Relaxed structures: ScN

The crystal structure of ScN was changed from rocksalt to zinc blende or NiAs type. The composition was held, and the atoms and the lattice relaxed within each structure's symmetry.

ScN (P63/mmc), unstable to distortion according to a learned potential, relaxed in PBE (VASP):
{"group": "P6_3/mmc", "cell": {"a": 3.155, "c": 5.527}, "sites": [["N", "2c", "1/3", "2/3", 0.25], ["Sc", "2a", 0, 0, 0]]}
